Na2LiSbS4 (C2)

This crystal was built from Na2LiPSe4 (I-4) by replacing P by Sb, then replacing Se by S, then rearranging the Li and Sb atoms into a pattern of space group C2.

PBEsol: plane-wave DFT (VASP), gave the structure
G0W0@r2SCAN: many-body GW (VASP), at the PBEsol geometry

Computing times, on virtual CPUs of a shared Intel Xeon server
Method | k-points | One run
PBEsol (VASP) | 5×5×5 | 4.3 min on 8 CPUs
r2SCAN (VASP) | 5×5×5 | 6.9 min on 12 CPUs
TASK (VASP) | 5×5×5 | 13 min on 12 CPUs
HSE06 (VASP) | 3×3×3 | 39 min on 16 CPUs
G0W0@r2SCAN (VASP) | 2×2×2 | 37 min on 16 CPUs
One run is the wall time to compute the 24-atom cell from scratch, at fixed geometry with those k-points, plus any analysis of its bands, orbitals and charges, which differs between methods.

The cell's proportions changed by 25% as it relaxed. The G0W0@r2SCAN gap is rough, as its basis and k-mesh aren't fully converged. Spin-orbit coupling is left out of the properties listed below, though the crystal holds Sb. The formation energy's elemental references include the S8 molecule.

The crystal is monoclinic, C2 (No. 5), with a = 8.599 Å, b = 26.191 Å, c = 6.614 Å, β = 130.5°. Its sites are Li 2a (0, 0.1675, 0), 2b (0, 0.0620, 1/2), 2b (0, 0.4150, 1/2); Sb 2a (0, 0.5007, 0), 2a (0, 0.8198, 0), 2b (0, 0.7484, 1/2); Na 2a (0, 0.9743, 0), 2a (0, 0.3624, 0), 2a (0, 0.6370, 0), 2b (0, 0.6017, 1/2), 2b (0, 0.8914, 1/2), 2b (0, 0.2431, 1/2); S 4c (0.104, 0.1449, 0.464), 4c (0.201, 0.4546, 0.401), 4c (0.261, 0.3041, 0.459), 4c (0.230, 0.5515, 0.005), 4c (0.228, 0.8836, 0.059), 4c (0.307, 0.1997, 0.112).

Method | Band gap (eV) | Formation energy (eV/atom) | Volume per atom (Å³)
PBEsol | 1.23 | −0.754 | 23.59
G0W0@r2SCAN | 2.88 | n/a | n/a

In PBEsol the gap is indirect; the valence edge is mainly S p; the conduction edge is mainly S p and Sb s.

At 0 K, the machine-learned potential MACE-MPA-0 finds no imaginary vibration at the zone centre. In PBEsol another ordering, of space group I-4, lies 36 meV/atom lower.